Relaxed structures: Rb2PdI2Br4

One point defect at a time was put into Rb2PdI2Br4: Br vacancy; I-on-Br antisite; Rb vacancy. The perfect cell has 36 atoms. Its lattice was held, and the atoms relaxed.

Rb2PdI2Br4 (I4/mmm), relaxed in r2SCAN:
{"group": "I4/mmm", "cell": {"a": 8.403, "c": 8.909}, "sites": [["Br", "8h", 0.2069, 0.2069, 0], ["I", "4e", 0, 0, 0.3394], ["Pd", "2a", 0, 0, 0], ["Rb", "4d", 0, 0.5, 0.25]]}

Rb2PdI2Br4 (I4/mmm), relaxed in PBEsol:
{"group": "I4/mmm", "cell": {"a": 8.22, "c": 8.754}, "sites": [["Br", "8h", 0.21, 0.21, 0], ["I", "4e", 0, 0, 0.3352], ["Pd", "2a", 0, 0, 0], ["Rb", "4d", 0, 0.5, 0.25]]}

A neutral Br vacancy in Rb2PdI2Br4 (I4/mmm), 36-atom cell, spin-polarized, relaxed in r2SCAN:
{"group": "Imm2", "cell": {"a": 11.883, "b": 17.818, "c": 11.883}, "sites": [["Br", "2a", 0, 0, 0.7711], ["Br", "2b", 0, 0.5, 0.2155], ["Br", "2b", 0, 0.5, 0.7963], ["Br", "4c", 0.2078, 0, 0.0073], ["Br", "4c", 0.2099, 0.5, 0.006], ["Br", "4d", 0, 0.2376, 0.7091], ["Br", "4d", 0, 0.2602, 0.2945], ["Br", "8e", 0.2077, 0.2474, 0.5015], ["I", "4d", 0, 0.0797, 0.4342], ["I", "4d", 0, 0.1475, 0.0243], ["I", "4d", 0, 0.3476, 0.0013], ["I", "4d", 0, 0.4179, 0.5075], ["Pd", "2a", 0, 0, 0.9925], ["Pd", "2b", 0, 0.5, 0.0062], ["Pd", "4d", 0, 0.249, 0.501], ["Rb", "8e", 0.2312, 0.3677, 0.749], ["Rb", "8e", 0.2494, 0.1233, 0.7589]]}

A neutral Br vacancy in Rb2PdI2Br4 (I4/mmm), 36-atom cell, spin-polarized, relaxed in PBEsol:
{"group": "Imm2", "cell": {"a": 11.625, "b": 17.507, "c": 11.625}, "sites": [["Br", "2a", 0, 0, 0.767], ["Br", "2b", 0, 0.5, 0.2181], ["Br", "2b", 0, 0.5, 0.7929], ["Br", "4c", 0.2103, 0, 0.0042], ["Br", "4c", 0.2127, 0.5, 0.0046], ["Br", "4d", 0, 0.2382, 0.7129], ["Br", "4d", 0, 0.2596, 0.2918], ["Br", "8e", 0.2109, 0.247, 0.502], ["I", "4d", 0, 0.0825, 0.4426], ["I", "4d", 0, 0.1486, 0.0269], ["I", "4d", 0, 0.3458, 0.0012], ["I", "4d", 0, 0.4155, 0.5065], ["Pd", "2a", 0, 0, 0.9903], ["Pd", "2b", 0, 0.5, 0.0059], ["Pd", "4d", 0, 0.2479, 0.5016], ["Rb", "8e", 0.2332, 0.3688, 0.7489], ["Rb", "8e", 0.2495, 0.1228, 0.7568]]}

A neutral I-on-Br antisite in Rb2PdI2Br4 (I4/mmm), 36-atom cell, relaxed in r2SCAN:
{"group": "Imm2", "cell": {"a": 11.883, "b": 17.818, "c": 11.883}, "sites": [["Br", "2a", 0, 0, 0.7885], ["Br", "2b", 0, 0.5, 0.2062], ["Br", "2b", 0, 0.5, 0.7922], ["Br", "4c", 0.207, 0.5, 0.9992], ["Br", "4c", 0.2074, 0, 0.9964], ["Br", "4d", 0, 0.2491, 0.707], ["Br", "4d", 0, 0.2491, 0.293], ["Br", "8e", 0.207, 0.2501, 0.4998], ["I", "2a", 0, 0, 0.2147], ["I", "4d", 0, 0.0806, 0.5063], ["I", "4d", 0, 0.1695, 0.0009], ["I", "4d", 0, 0.3303, 0.9994], ["I", "4d", 0, 0.4196, 0.4993], ["Pd", "2a", 0, 0, 0.9962], ["Pd", "2b", 0, 0.5, 0.9993], ["Pd", "4d", 0, 0.2497, 0.4997], ["Rb", "8e", 0.2403, 0.3726, 0.7508], ["Rb", "8e", 0.2498, 0.1242, 0.7496]]}

A neutral I-on-Br antisite in Rb2PdI2Br4 (I4/mmm), 36-atom cell, relaxed in PBEsol:
{"group": "Imm2", "cell": {"a": 11.625, "b": 17.507, "c": 11.625}, "sites": [["Br", "2a", 0, 0, 0.7826], ["Br", "2b", 0, 0.5, 0.2079], ["Br", "2b", 0, 0.5, 0.7879], ["Br", "4c", 0.21, 0.5, 0.998], ["Br", "4c", 0.2104, 0, 0.9949], ["Br", "4d", 0, 0.2481, 0.7117], ["Br", "4d", 0, 0.2491, 0.2917], ["Br", "8e", 0.21, 0.2501, 0.501], ["I", "2a", 0, 0, 0.2153], ["I", "4d", 0, 0.0828, 0.5023], ["I", "4d", 0, 0.167, 0.0062], ["I", "4d", 0, 0.3326, 0.0006], ["I", "4d", 0, 0.4174, 0.4978], ["Pd", "2a", 0, 0, 0.9936], ["Pd", "2b", 0, 0.5, 0.998], ["Pd", "4d", 0, 0.2496, 0.5013], ["Rb", "8e", 0.24, 0.3726, 0.7509], ["Rb", "8e", 0.2499, 0.3759, 0.2496]]}

A neutral Rb vacancy in Rb2PdI2Br4 (I4/mmm), 36-atom cell, relaxed in r2SCAN:
{"group": "I-42m", "cell": {"a": 11.883, "c": 17.818}, "sites": [["Br", "16j", 0.0319, 0.2397, 0.875], ["Br", "16j", 0.0548, 0.2629, 0.3702], ["I", "8i", 0.2371, 0.2371, 0.546], ["I", "8i", 0.2395, 0.2395, 0.7059], ["Pd", "8i", 0.2385, 0.2385, 0.8715], ["Rb", "2a", 0, 0, 0], ["Rb", "4c", 0, 0.5, 0], ["Rb", "4d", 0, 0.5, 0.25], ["Rb", "4e", 0, 0, 0.2674]]}

A neutral Rb vacancy in Rb2PdI2Br4 (I4/mmm), 36-atom cell, relaxed in PBEsol:
{"group": "I-42m", "cell": {"a": 11.625, "c": 17.507}, "sites": [["Br", "16j", 0.03, 0.2411, 0.8751], ["Br", "16j", 0.0505, 0.2614, 0.3715], ["I", "8i", 0.2382, 0.2382, 0.5424], ["I", "8i", 0.2411, 0.2411, 0.7066], ["Pd", "8i", 0.2397, 0.2397, 0.8732], ["Rb", "2a", 0, 0, 0], ["Rb", "4c", 0, 0.5, 0], ["Rb", "4d", 0, 0.5, 0.25], ["Rb", "4e", 0, 0, 0.2663]]}
